Relaxed structures: USiSe

Films of USiSe with (100) faces were cut to different thicknesses. Each has the bulk's composition, and bare surfaces. Indices refer to the conventional cell of the ordered crystal (I4/mmm). The in-plane lattice was held at the bulk's, and all atoms relaxed.

The (100) surface of USiSe (I4/mmm), 3.9 Å film, spin-polarized, relaxed in PBEsol:
12
Lattice="3.851 0 0 0 15.8732 0 0 0 14.9254" pbc="T T F"
Si 0 0 5.413
Se 1.925 3.786 5.843
Se 1.925 12.087 5.843
Si 1.925 0 6.944
U 0 2.198 7.087
U 0 13.675 7.087
U 1.925 5.739 7.839
U 1.925 10.134 7.839
Si 0 7.937 7.982
Se 0 4.15 9.082
Se 0 11.723 9.082
Si 1.925 7.937 9.512

The (100) surface of USiSe (I4/mmm), 5.8 Å film, spin-polarized, relaxed in PBEsol:
18
Lattice="3.851 0 0 0 15.8732 0 0 0 16.8507" pbc="T T F"
Se 1.925 3.052 6.395
Si 0 7.937 6.433
Se 1.925 12.821 6.395
U 1.925 5.828 6.574
U 1.925 10.046 6.574
Si 0 0 7.047
Si 1.925 0 8.425
U 0 2.491 8.425
Se 0 5.28 8.425
Si 1.925 7.937 8.425
Se 0 10.593 8.425
U 0 13.383 8.425
Si 0 0 9.803
U 1.925 5.828 10.277
U 1.925 10.046 10.277
Si 0 7.937 10.418
Se 1.925 3.052 10.456
Se 1.925 12.821 10.456

The (100) surface of USiSe (I4/mmm), 7.7 Å film, spin-polarized, relaxed in PBEsol:
24
Lattice="3.851 0 0 0 15.8732 0 0 0 18.7761" pbc="T T F"
Se 1.925 3.141 6.193
Se 1.925 12.732 6.193
Si 0 0 6.463
U 1.925 5.828 6.874
Si 0 7.937 6.893
U 1.925 10.045 6.874
Si 1.925 0 8.061
U 0 2.243 8.071
U 0 13.63 8.071
Se 0 5.102 8.693
Se 0 10.771 8.693
Si 1.925 7.937 8.76
Si 0 0 10.016
Se 1.925 2.835 10.084
Se 1.925 13.038 10.084
U 1.925 5.693 10.705
Si 0 7.937 10.715
U 1.925 10.18 10.705
Si 1.925 0 11.883
U 0 2.109 11.902
U 0 13.765 11.902
Si 1.925 7.937 12.313
Se 0 4.796 12.583
Se 0 11.078 12.583
